Relaxed structures: CrPt

A uniaxial stress strained CrPt along [001]. Positive strain is tensile. The atoms and the rest of the lattice relaxed, so that the only stress is the imposed one.

CrPt (P4/mmm), spin-polarized, relaxed in PBEsol (GPAW):
{"group": "P4/mmm", "cell": {"a": 2.655, "c": 3.818}, "sites": [["Cr", "1a", 0, 0, 0], ["Pt", "1d", 0.5, 0.5, 0.5]]}

CrPt (P4/mmm), spin-polarized, relaxed in mBEEF (VASP):
{"group": "P4/mmm", "cell": {"a": 2.695, "c": 3.795}, "sites": [["Cr", "1a", 0, 0, 0], ["Pt", "1d", 0.5, 0.5, 0.5]]}

CrPt (P4/mmm), spin-polarized, relaxed in r2SCAN (VASP):
{"group": "P4/mmm", "cell": {"a": 2.752, "c": 3.811}, "sites": [["Cr", "1a", 0, 0, 0], ["Pt", "1d", 0.5, 0.5, 0.5]]}

CrPt (P4/mmm), -1% uniaxial strain along [001], spin-polarized, relaxed in PBEsol (GPAW):
{"group": "P4/mmm", "cell": {"a": 2.663, "c": 3.78}, "sites": [["Cr", "1a", 0, 0, 0], ["Pt", "1d", 0.5, 0.5, 0.5]]}

CrPt (P4/mmm), -1% uniaxial strain along [001], spin-polarized, relaxed in mBEEF (VASP):
{"group": "P4/mmm", "cell": {"a": 2.704, "c": 3.757}, "sites": [["Cr", "1a", 0, 0, 0], ["Pt", "1d", 0.5, 0.5, 0.5]]}

CrPt (P4/mmm), -1% uniaxial strain along [001], spin-polarized, relaxed in r2SCAN (VASP):
{"group": "P4/mmm", "cell": {"a": 2.762, "c": 3.774}, "sites": [["Cr", "1a", 0, 0, 0], ["Pt", "1d", 0.5, 0.5, 0.5]]}

CrPt (P4/mmm), -2% uniaxial strain along [001], spin-polarized, relaxed in PBEsol (GPAW):
{"group": "P4/mmm", "cell": {"a": 2.671, "c": 3.742}, "sites": [["Cr", "1a", 0, 0, 0], ["Pt", "1d", 0.5, 0.5, 0.5]]}

CrPt (P4/mmm), -2% uniaxial strain along [001], spin-polarized, relaxed in mBEEF (VASP):
{"group": "P4/mmm", "cell": {"a": 2.713, "c": 3.719}, "sites": [["Cr", "1a", 0, 0, 0], ["Pt", "1d", 0.5, 0.5, 0.5]]}

CrPt (P4/mmm), -2% uniaxial strain along [001], spin-polarized, relaxed in r2SCAN (VASP):
{"group": "P4/mmm", "cell": {"a": 2.774, "c": 3.736}, "sites": [["Cr", "1a", 0, 0, 0], ["Pt", "1d", 0.5, 0.5, 0.5]]}

CrPt (P4/mmm), -3% uniaxial strain along [001], spin-polarized, relaxed in PBEsol (GPAW):
{"group": "P4/mmm", "cell": {"a": 2.681, "c": 3.704}, "sites": [["Cr", "1a", 0, 0, 0], ["Pt", "1d", 0.5, 0.5, 0.5]]}

CrPt (P4/mmm), -3% uniaxial strain along [001], spin-polarized, relaxed in mBEEF (VASP):
{"group": "P4/mmm", "cell": {"a": 2.725, "c": 3.681}, "sites": [["Cr", "1a", 0, 0, 0], ["Pt", "1d", 0.5, 0.5, 0.5]]}

CrPt (P4/mmm), -3% uniaxial strain along [001], spin-polarized, relaxed in r2SCAN (VASP):
{"group": "P4/mmm", "cell": {"a": 2.788, "c": 3.698}, "sites": [["Cr", "1a", 0, 0, 0], ["Pt", "1d", 0.5, 0.5, 0.5]]}

CrPt (P4/mmm), -3% uniaxial strain along [001], other dimensions held, spin-polarized, relaxed in PBEsol (GPAW):
{"group": "P4/mmm", "cell": {"a": 2.655, "c": 3.704}, "sites": [["Cr", "1a", 0, 0, 0], ["Pt", "1d", 0.5, 0.5, 0.5]]}

CrPt (P4/mmm), -3% uniaxial strain along [001], other dimensions held, spin-polarized, relaxed in mBEEF (VASP):
{"group": "P4/mmm", "cell": {"a": 2.695, "c": 3.681}, "sites": [["Cr", "1a", 0, 0, 0], ["Pt", "1d", 0.5, 0.5, 0.5]]}

CrPt (P4/mmm), -3% uniaxial strain along [001], other dimensions held, spin-polarized, relaxed in r2SCAN (VASP):
{"group": "P4/mmm", "cell": {"a": 2.752, "c": 3.698}, "sites": [["Cr", "1a", 0, 0, 0], ["Pt", "1d", 0.5, 0.5, 0.5]]}
